Monoclinic Al4O4SSe from first principles

Al4O4SSe was built from Bi4O4SSe (C2/m; itself made from Bi2O2Se by substitution) by replacing Bi by Al.

The geometry is from PBEsol (VASP, 520 eV cutoff) under symmetry constraints. Values from the machine-learned potential MACE-MPA-0 follow a separate relaxation.

Computing times, on virtual CPUs of a shared server
Method | k-points | One run
PBEsol (VASP) | 9×9×4 | 3.1 min on 4 CPUs
MACE-MPA-0 | n/a | under 1 s on 1 CPU
One run is the wall time to compute the 10-atom cell from scratch, at fixed geometry with those k-points, plus any analysis of its bands, orbitals and charges, which differs between methods.

An atom moved by 0.8 Å as the cell relaxed, so its bonds may not be those that it was built with. The cell's proportions changed by 92% as it relaxed. The formation energy's elemental references include the S8 molecule. In PBEsol, the conduction edge lies off the points of symmetry and was only roughly located, which at times puts the electron mass 10% or more off. In PBEsol, the valence edge lies off the points of symmetry and was only roughly located, which at times puts the hole mass 10% or more off.

The crystal is monoclinic (C2/m). Its primitive cell in POSCAR format:
Al4O4SSe
1.0
5.3008 -1.6128 1.7503
5.3008 1.6137 1.7498
0.0986 0.0009 7.2759
O S Se Al
4 1 1 4
Direct
0.7198 0.7199 0.6394
0.2847 0.2846 0.857
0.7153 0.7154 0.143
0.2802 0.2801 0.3606
0 0 0.5
0 0 0
0.6765 0.6765 0.9101
0.3306 0.3306 0.583
0.6694 0.6694 0.417
0.3235 0.3235 0.0899

At 0 K, MACE-MPA-0 finds it unstable, with imaginary vibration in a supercell of 80 atoms (down to 48i cm⁻¹).

Band gap (eV): PBEsol gives 1.38
Formation energy (eV/atom): PBEsol gives −2.265, MACE-MPA-0 gives −2.285
Volume per atom (Å³): PBEsol gives 12.39, MACE-MPA-0 gives 12.57
Bulk modulus (GPa): MACE-MPA-0 gives 138
Harmonic-mean electron mass (m_e): PBEsol gives 1.016
Harmonic-mean hole mass (m_e): PBEsol gives 0.85

In PBEsol the gap is indirect; the valence edge is mainly Se p and S p; the conduction edge is mainly Al s and Al p.